Relaxed structures: BaCuZnAs2

In BaCuZnAs2, every Cu atom was replaced by Ni, Pd or Ag. Each began in the structure of BaCuZnAs2, and the atoms and the lattice relaxed within its symmetry.

BaCuZnAs2 (I-4m2), relaxed in r2SCAN (our DFT code):
{"group": "I-4m2", "cell": {"a": 4.12, "c": 12.883}, "sites": [["As", "4e", 0, 0, 0.3607], ["Ba", "2a", 0, 0, 0], ["Cu", "2d", 0, 0.5, 0.75], ["Zn", "2c", 0, 0.5, 0.25]]}

BaCuZnAs2 (I-4m2), relaxed in PBEsol (our DFT code):
{"group": "I-4m2", "cell": {"a": 4.111, "c": 12.345}, "sites": [["As", "4e", 0, 0, 0.3647], ["Ba", "2a", 0, 0, 0], ["Cu", "2d", 0, 0.5, 0.75], ["Zn", "2c", 0, 0.5, 0.25]]}

BaCuZnAs2 (I-4m2), relaxed in rSCAN (VASP):
{"group": "I-4m2", "cell": {"a": 4.123, "c": 12.848}, "sites": [["As", "4e", 0, 0, 0.3609], ["Ba", "2a", 0, 0, 0], ["Cu", "2d", 0, 0.5, 0.75], ["Zn", "2c", 0, 0.5, 0.25]]}

BaCuZnAs2 (I-4m2), relaxed in MS-B86bl (VASP):
{"group": "I-4m2", "cell": {"a": 4.15, "c": 12.695}, "sites": [["As", "4e", 0, 0, 0.362], ["Ba", "2a", 0, 0, 0], ["Cu", "2d", 0, 0.5, 0.75], ["Zn", "2c", 0, 0.5, 0.25]]}

BaNiZnAs2 (I-4m2), relaxed in rSCAN (VASP):
{"group": "I-4m2", "cell": {"a": 4.087, "c": 12.683}, "sites": [["As", "4e", 0, 0, 0.3565], ["Ba", "2a", 0, 0, 0], ["Ni", "2d", 0, 0.5, 0.75], ["Zn", "2c", 0, 0.5, 0.25]]}

BaNiZnAs2 (I-4m2), relaxed in MS-B86bl (VASP):
{"group": "I-4m2", "cell": {"a": 4.118, "c": 12.531}, "sites": [["As", "4e", 0, 0, 0.3569], ["Ba", "2a", 0, 0, 0], ["Ni", "2d", 0, 0.5, 0.75], ["Zn", "2c", 0, 0.5, 0.25]]}

BaPdZnAs2 (I-4m2), unstable to distortion according to a learned potential, relaxed in PBEsol (our DFT code):
{"group": "I-4m2", "cell": {"a": 4.247, "c": 11.749}, "sites": [["As", "4e", 0, 0, 0.3689], ["Ba", "2a", 0, 0, 0], ["Pd", "2d", 0, 0.5, 0.75], ["Zn", "2c", 0, 0.5, 0.25]]}

BaPdZnAs2 (I-4m2), unstable to distortion according to a learned potential, relaxed in rSCAN (VASP):
{"group": "I-4m2", "cell": {"a": 4.238, "c": 12.41}, "sites": [["As", "4e", 0, 0, 0.3638], ["Ba", "2a", 0, 0, 0], ["Pd", "2d", 0, 0.5, 0.75], ["Zn", "2c", 0, 0.5, 0.25]]}

BaPdZnAs2 (I-4m2), unstable to distortion according to a learned potential, relaxed in MS-B86bl (VASP):
{"group": "I-4m2", "cell": {"a": 4.282, "c": 12.059}, "sites": [["As", "4e", 0, 0, 0.365], ["Ba", "2a", 0, 0, 0], ["Pd", "2d", 0, 0.5, 0.75], ["Zn", "2c", 0, 0.5, 0.25]]}

BaAgZnAs2 (I-4m2), unstable to distortion according to a learned potential, relaxed in PBEsol (our DFT code):
{"group": "I-4m2", "cell": {"a": 4.265, "c": 12.24}, "sites": [["Ag", "2d", 0, 0.5, 0.75], ["As", "4e", 0, 0, 0.3747], ["Ba", "2a", 0, 0, 0], ["Zn", "2c", 0, 0.5, 0.25]]}

BaAgZnAs2 (I-4m2), unstable to distortion according to a learned potential, relaxed in rSCAN (VASP):
{"group": "I-4m2", "cell": {"a": 4.281, "c": 12.74}, "sites": [["Ag", "2d", 0, 0.5, 0.75], ["As", "4e", 0, 0, 0.3702], ["Ba", "2a", 0, 0, 0], ["Zn", "2c", 0, 0.5, 0.25]]}

BaAgZnAs2 (I-4m2), unstable to distortion according to a learned potential, relaxed in MS-B86bl (VASP):
{"group": "I-4m2", "cell": {"a": 4.314, "c": 12.474}, "sites": [["Ag", "2d", 0, 0.5, 0.75], ["As", "4e", 0, 0, 0.3724], ["Ba", "2a", 0, 0, 0], ["Zn", "2c", 0, 0.5, 0.25]]}

BaAgZnAs2 (I-4m2), held on the lattice of BaCuZnAs2, relaxed in r2SCAN (our DFT code):
{"group": "I-4m2", "cell": {"a": 4.12, "c": 12.884}, "sites": [["Ag", "2d", 0, 0.5, 0.75], ["As", "4e", 0, 0, 0.372], ["Ba", "2a", 0, 0, 0], ["Zn", "2c", 0, 0.5, 0.25]]}

BaAgZnAs2 (I-4m2), held on the lattice of BaCuZnAs2, relaxed in PBEsol (our DFT code):
{"group": "I-4m2", "cell": {"a": 4.111, "c": 12.345}, "sites": [["Ag", "2d", 0, 0.5, 0.75], ["As", "4e", 0, 0, 0.3765], ["Ba", "2a", 0, 0, 0], ["Zn", "2c", 0, 0.5, 0.25]]}

BaAgZnAs2 (I-4m2), held on the lattice of BaCuZnAs2, relaxed in rSCAN (VASP):
{"group": "I-4m2", "cell": {"a": 4.122, "c": 12.855}, "sites": [["Ag", "2d", 0, 0.5, 0.75], ["As", "4e", 0, 0, 0.3722], ["Ba", "2a", 0, 0, 0], ["Zn", "2c", 0, 0.5, 0.25]]}

BaAgZnAs2 (I-4m2), held on the lattice of BaCuZnAs2, relaxed in MS-B86bl (VASP):
{"group": "I-4m2", "cell": {"a": 4.15, "c": 12.694}, "sites": [["Ag", "2d", 0, 0.5, 0.75], ["As", "4e", 0, 0, 0.3737], ["Ba", "2a", 0, 0, 0], ["Zn", "2c", 0, 0.5, 0.25]]}
